Relaxed structures: NbNi2Si2

In NbNi2Si2, a fraction x of the Ni atoms was replaced by Co. Every composition used one cell of 10 atoms with 4 of these sites, and the atoms and the lattice relaxed.

NbNi2Si2 (Fmmm), relaxed in PBEsol (our DFT code):
{"group": "Fmmm", "cell": {"a": 5.052, "b": 5.055, "c": 9.917}, "sites": [["Nb", "4a", 0, 0, 0], ["Ni", "8f", 0.25, 0.25, 0.25], ["Si", "8i", 0, 0, 0.3843]]}

NbNi2Si2 (Fmmm), relaxed in r2SCAN (our DFT code):
{"group": "Fmmm", "cell": {"a": 5.07, "b": 5.072, "c": 9.925}, "sites": [["Nb", "4a", 0, 0, 0], ["Ni", "8f", 0.25, 0.25, 0.25], ["Si", "8i", 0, 0, 0.3839]]}

NbNi2Si2 (started in Fmmm), relaxed in rMS-RPBEl (VASP):
{"group": "I4/mmm", "cell": {"a": 3.59, "c": 9.937}, "sites": [["Nb", "2a", 0, 0, 0], ["Ni", "4d", 0, 0.5, 0.25], ["Si", "4e", 0, 0, 0.3843]]}

NbNi2Si2 (Fmmm), relaxed in HISS (our DFT code):
{"group": "Fmmm", "cell": {"a": 5.048, "b": 5.05, "c": 9.789}, "sites": [["Nb", "4a", 0, 0, 0], ["Ni", "8f", 0.25, 0.25, 0.25], ["Si", "8i", 0, 0, 0.3826]]}

NbNi2Si2 (Fmmm), relaxed in HSE06 (our DFT code):
{"group": "Fmmm", "cell": {"a": 5.065, "b": 5.067, "c": 9.865}, "sites": [["Nb", "4a", 0, 0, 0], ["Ni", "8f", 0.25, 0.25, 0.25], ["Si", "8i", 0, 0, 0.3831]]}

Nb2CoNi3Si4 (C222), spin-polarized, relaxed in r2SCAN (our DFT code):
{"group": "C222", "cell": {"a": 5.078, "b": 9.888, "c": 5.079}, "sites": [["Co", "2b", 0, 0.5, 0], ["Nb", "4k", 0.25, 0.25, 0.7517], ["Ni", "2a", 0, 0, 0], ["Ni", "2c", 0, 0.5, 0.5], ["Ni", "2d", 0, 0, 0.5], ["Si", "8l", 0.2488, 0.3666, 0.249]]}

Nb2CoNi3Si4 (C222), spin-polarized, relaxed in rMS-RPBEl (VASP):
{"group": "C222", "cell": {"a": 5.08, "b": 9.901, "c": 5.083}, "sites": [["Co", "2b", 0, 0.5, 0], ["Nb", "4k", 0.25, 0.25, 0.7513], ["Ni", "2a", 0, 0, 0], ["Ni", "2c", 0, 0.5, 0.5], ["Ni", "2d", 0, 0, 0.5], ["Si", "8l", 0.2487, 0.3662, 0.2489]]}

NbCoNiSi2 (F222), spin-polarized, relaxed in PBEsol (our DFT code):
{"group": "F222", "cell": {"a": 5.032, "b": 5.033, "c": 9.919}, "sites": [["Co", "4d", 0.25, 0.25, 0.75], ["Nb", "4a", 0, 0, 0], ["Ni", "4c", 0.25, 0.25, 0.25], ["Si", "8g", 0, 0, 0.384]]}

NbCoNiSi2 (F222), spin-polarized, relaxed in r2SCAN (our DFT code) (doubtful):
{"group": "F222", "cell": {"a": 5.095, "b": 5.096, "c": 9.812}, "sites": [["Co", "4d", 0.25, 0.25, 0.75], ["Nb", "4a", 0, 0, 0], ["Ni", "4c", 0.25, 0.25, 0.25], ["Si", "8g", 0, 0, 0.3823]]}

NbCoNiSi2 (F222), spin-polarized, relaxed in rMS-RPBEl (VASP) (doubtful):
{"group": "F222", "cell": {"a": 5.084, "b": 5.085, "c": 9.859}, "sites": [["Co", "4d", 0.25, 0.25, 0.75], ["Nb", "4a", 0, 0, 0], ["Ni", "4c", 0.25, 0.25, 0.25], ["Si", "8g", 0, 0, 0.3831]]}

NbCoNiSi2 (F222), spin-polarized, relaxed in HISS (our DFT code) (doubtful):
{"group": "F222", "cell": {"a": 5.132, "b": 5.135, "c": 9.69}, "sites": [["Co", "4c", 0.25, 0.25, 0.25], ["Nb", "4a", 0, 0, 0], ["Ni", "4d", 0.25, 0.25, 0.75], ["Si", "8g", 0, 0, 0.3823]]}

NbCoNiSi2 (F222), spin-polarized, relaxed in HSE06 (our DFT code) (doubtful):
{"group": "F222", "cell": {"a": 5.143, "b": 5.146, "c": 9.739}, "sites": [["Co", "4c", 0.25, 0.25, 0.25], ["Nb", "4a", 0, 0, 0], ["Ni", "4d", 0.25, 0.25, 0.75], ["Si", "8g", 0, 0, 0.3822]]}

Nb2Co3NiSi4 (C222), spin-polarized, relaxed in r2SCAN (our DFT code):
{"group": "C222", "cell": {"a": 5.08, "b": 9.786, "c": 5.082}, "sites": [["Co", "2a", 0, 0, 0], ["Co", "2c", 0, 0.5, 0.5], ["Co", "2d", 0, 0, 0.5], ["Nb", "4k", 0.25, 0.25, 0.7493], ["Ni", "2b", 0, 0.5, 0], ["Si", "8l", 0.2481, 0.1318, 0.2516]]}

Nb2Co3NiSi4 (C222), spin-polarized, relaxed in rMS-RPBEl (VASP):
{"group": "C222", "cell": {"a": 5.081, "b": 9.8, "c": 5.085}, "sites": [["Co", "2a", 0, 0, 0], ["Co", "2c", 0, 0.5, 0.5], ["Co", "2d", 0, 0, 0.5], ["Nb", "4k", 0.25, 0.25, 0.7489], ["Ni", "2b", 0, 0.5, 0], ["Si", "8l", 0.248, 0.1323, 0.2515]]}

NbCo2Si2 (I4/mmm), relaxed in PBEsol (our DFT code):
{"group": "I4/mmm", "cell": {"a": 3.592, "c": 9.675}, "sites": [["Co", "4d", 0, 0.5, 0.25], ["Nb", "2a", 0, 0, 0], ["Si", "4e", 0, 0, 0.381]]}

NbCo2Si2 (I4/mmm), relaxed in rMS-RPBEl (VASP):
{"group": "I4/mmm", "cell": {"a": 3.607, "c": 9.69}, "sites": [["Co", "4d", 0, 0.5, 0.25], ["Nb", "2a", 0, 0, 0], ["Si", "4e", 0, 0, 0.381]]}

NbCo2Si2 (I4/mmm), relaxed in HISS (our DFT code):
{"group": "I4/mmm", "cell": {"a": 3.577, "c": 9.522}, "sites": [["Co", "4d", 0, 0.5, 0.25], ["Nb", "2a", 0, 0, 0], ["Si", "4e", 0, 0, 0.3784]]}
